Relaxed structures: Nb2Ti3C5

One point defect at a time was put into Nb2Ti3C5: C vacancy (site 1 of 3); Ti vacancy (site 1 of 2); N interstitial. The perfect cell has 40 atoms. Its lattice was held, and the atoms relaxed.

Nb2Ti3C5 (R-3m), relaxed in r2SCAN:
{"group": "R-3m", "cell": {"a": 3.11, "c": 37.964}, "sites": [["C", "3b", 0, 0, 0.5], ["C", "6c", 0, 0, 0.1013], ["C", "6c", 0, 0, 0.3006], ["Nb", "6c", 0, 0, 0.4004], ["Ti", "3a", 0, 0, 0], ["Ti", "6c", 0, 0, 0.1991]]}

Nb2Ti3C5 (R-3m), relaxed in PBEsol:
{"group": "R-3m", "cell": {"a": 3.087, "c": 37.662}, "sites": [["C", "3b", 0, 0, 0.5], ["C", "6c", 0, 0, 0.1014], ["C", "6c", 0, 0, 0.3007], ["Nb", "6c", 0, 0, 0.4004], ["Ti", "3a", 0, 0, 0], ["Ti", "6c", 0, 0, 0.1991]]}

A neutral C vacancy (site 1 of 3) in Nb2Ti3C5 (R-3m), 40-atom cell, relaxed in r2SCAN:
{"group": "R3m", "cell": {"a": 6.22, "c": 37.964}, "sites": [["C", "3a", 0, 0, 0.3007], ["C", "3a", 0, 0, 0.4992], ["C", "3a", 0, 0, 0.7002], ["C", "3a", 0, 0, 0.8986], ["C", "9b", 0, 0.5, 0.1014], ["C", "9b", 0.0005, 0.5003, 0.6993], ["C", "9b", 0.1668, 0.3336, 0.6338], ["C", "9b", 0.1669, 0.3338, 0.2321], ["C", "9b", 0.1678, 0.3356, 0.833], ["Nb", "3a", 0, 0, 0.4013], ["Nb", "3a", 0, 0, 0.5995], ["Nb", "9b", 0.0001, 0.5, 0.5994], ["Nb", "9b", 0.0081, 0.5041, 0.3995], ["Ti", "3a", 0, 0, 0.0005], ["Ti", "3a", 0, 0, 0.1981], ["Ti", "3a", 0, 0, 0.8006], ["Ti", "9b", 0.002, 0.501, 0.0001], ["Ti", "9b", 0.168, 0.336, 0.5328], ["Ti", "9b", 0.1727, 0.3454, 0.1354]]}

A neutral C vacancy (site 1 of 3) in Nb2Ti3C5 (R-3m), 40-atom cell, relaxed in PBEsol:
{"group": "R3m", "cell": {"a": 6.174, "c": 37.662}, "sites": [["C", "3a", 0, 0, 0.3007], ["C", "3a", 0, 0, 0.4993], ["C", "3a", 0, 0, 0.7001], ["C", "3a", 0, 0, 0.8985], ["C", "9b", 0.0007, 0.5003, 0.6993], ["C", "9b", 0.1667, 0.3334, 0.4349], ["C", "9b", 0.1668, 0.3336, 0.6339], ["C", "9b", 0.1669, 0.3337, 0.232], ["C", "9b", 0.1677, 0.3354, 0.833], ["Nb", "3a", 0, 0, 0.4012], ["Nb", "3a", 0, 0, 0.5995], ["Nb", "9b", 0.0001, 0.5, 0.5994], ["Nb", "9b", 0.0077, 0.5039, 0.3995], ["Ti", "3a", 0, 0, 0.0004], ["Ti", "3a", 0, 0, 0.1982], ["Ti", "3a", 0, 0, 0.8006], ["Ti", "9b", 0.0017, 0.5008, 0.0001], ["Ti", "9b", 0.1678, 0.3356, 0.5328], ["Ti", "9b", 0.1724, 0.3449, 0.1353]]}

A neutral Ti vacancy (site 1 of 2) in Nb2Ti3C5 (R-3m), 40-atom cell, relaxed in r2SCAN (doubtful: the cell's symmetry or starting geometry may have kept it from a lower structure):
{"group": "R3m", "cell": {"a": 6.22, "c": 37.964}, "sites": [["C", "3a", 0, 0, 0.1019], ["C", "3a", 0, 0, 0.3005], ["C", "3a", 0, 0, 0.4995], ["C", "3a", 0, 0, 0.6998], ["C", "3a", 0, 0, 0.8982], ["C", "9b", 0, 0.5, 0.3005], ["C", "9b", 0.0009, 0.5005, 0.6992], ["C", "9b", 0.0062, 0.5031, 0.0997], ["C", "9b", 0.1671, 0.3342, 0.2325], ["C", "9b", 0.172, 0.344, 0.8346], ["Nb", "3a", 0, 0, 0.4003], ["Nb", "3a", 0, 0, 0.5989], ["Nb", "9b", 0.0001, 0.5, 0.5992], ["Nb", "9b", 0.0047, 0.5023, 0.402], ["Ti", "3a", 0, 0, 0.0004], ["Ti", "3a", 0, 0, 0.199], ["Ti", "9b", 0.0025, 0.5012, 0.8014], ["Ti", "9b", 0.1667, 0.3335, 0.3335], ["Ti", "9b", 0.1697, 0.3395, 0.5308]]}

A neutral Ti vacancy (site 1 of 2) in Nb2Ti3C5 (R-3m), 40-atom cell, relaxed in PBEsol (doubtful: the cell's symmetry or starting geometry may have kept it from a lower structure):
{"group": "R3m", "cell": {"a": 6.174, "c": 37.662}, "sites": [["C", "3a", 0, 0, 0.102], ["C", "3a", 0, 0, 0.3006], ["C", "3a", 0, 0, 0.4996], ["C", "3a", 0, 0, 0.6997], ["C", "3a", 0, 0, 0.8981], ["C", "9b", 0, 0.5, 0.3006], ["C", "9b", 0.0005, 0.5002, 0.6993], ["C", "9b", 0.0045, 0.5023, 0.1003], ["C", "9b", 0.1669, 0.3338, 0.2322], ["C", "9b", 0.171, 0.342, 0.8343], ["Nb", "3a", 0, 0, 0.4003], ["Nb", "3a", 0, 0, 0.5991], ["Nb", "9b", 0.0003, 0.5001, 0.5991], ["Nb", "9b", 0.0037, 0.5019, 0.4019], ["Ti", "3a", 0, 0, 0.0004], ["Ti", "3a", 0, 0, 0.1991], ["Ti", "9b", 0.0018, 0.5009, 0.8013], ["Ti", "9b", 0.1668, 0.3336, 0.3335], ["Ti", "9b", 0.1692, 0.3383, 0.531]]}

A neutral N interstitial in Nb2Ti3C5 (R-3m), 40-atom cell, relaxed in r2SCAN:
41
Lattice="-3.1099 5.3865 0 -6.2198 0 0 0 3.591 12.6545" pbc="T T T"
C -4.627 0.892 1.201
C -1.517 0.895 1.198
C -6.184 3.589 1.202
C -3.07 3.589 1.202
Nb -6.188 1.788 2.5
Nb -3.066 1.788 2.5
Nb -7.737 4.47 2.507
Nb -4.627 4.497 2.466
C -1.517 2.667 3.691
C -4.627 2.682 3.773
C -6.167 5.388 3.807
C -3.087 5.388 3.807
Ti -6.058 3.619 5.005
Ti -3.195 3.619 5.005
Ti -4.627 6.29 5.056
Ti -7.737 6.359 5.076
N -1.517 3.423 5.893
C -4.627 4.515 6.295
C -9.213 7.121 6.342
C -6.261 7.121 6.342
C -7.737 4.643 6.379
Ti -4.627 2.676 7.545
Ti -6.151 5.446 7.585
Ti -3.103 5.446 7.585
Ti -1.517 2.656 7.672
C -6.191 3.593 8.812
C -3.063 3.593 8.812
C -7.737 6.292 8.825
C -4.627 6.276 8.835
Nb -4.627 4.488 10.101
Nb -1.517 4.499 10.111
Nb -6.192 7.187 10.121
Nb -3.062 7.187 10.121
C -6.18 5.385 11.4
C -3.074 5.385 11.4
C -7.737 8.082 11.409
C -4.627 8.08 11.4
Ti -7.737 6.273 12.638
Ti -4.627 6.277 12.632
Ti -9.286 8.967 12.623
Ti -6.188 8.967 12.623

A neutral N interstitial in Nb2Ti3C5 (R-3m), 40-atom cell, relaxed in PBEsol:
41
Lattice="-3.087 5.3469 0 -6.1741 0 0 0 3.5646 12.5541" pbc="T T T"
C -4.593 0.912 1.187
C -1.506 0.915 1.188
C -6.139 3.588 1.188
C -3.047 3.588 1.188
Nb -6.143 1.802 2.484
Nb -3.043 1.802 2.484
Nb -7.68 4.469 2.476
Nb -4.593 4.494 2.464
C -1.506 2.714 3.631
C -4.593 2.7 3.754
C -6.111 5.392 3.782
C -3.075 5.392 3.782
Ti -5.997 3.65 4.953
Ti -3.189 3.65 4.953
Ti -7.68 6.287 5.021
Ti -4.593 6.413 5.081
N -1.506 3.142 5.769
C -7.68 4.414 6.245
C -4.593 4.503 6.247
C -9.102 7.043 6.329
C -6.258 7.043 6.329
Ti -4.593 2.629 7.495
Ti -6.106 5.351 7.517
Ti -3.08 5.351 7.517
Ti -1.506 2.616 7.648
C -6.145 3.554 8.749
C -3.041 3.554 8.749
C -7.68 6.219 8.746
C -4.593 6.208 8.763
Nb -4.593 4.444 10.026
Nb -1.506 4.463 10.036
Nb -6.143 7.121 10.04
Nb -3.043 7.121 10.04
C -6.134 5.347 11.318
C -3.052 5.347 11.318
C -7.68 8.024 11.321
C -4.593 8.024 11.314
Ti -6.134 3.571 12.525
Ti -3.052 3.571 12.525
Ti -7.68 6.244 12.535
Ti -4.593 6.251 12.532
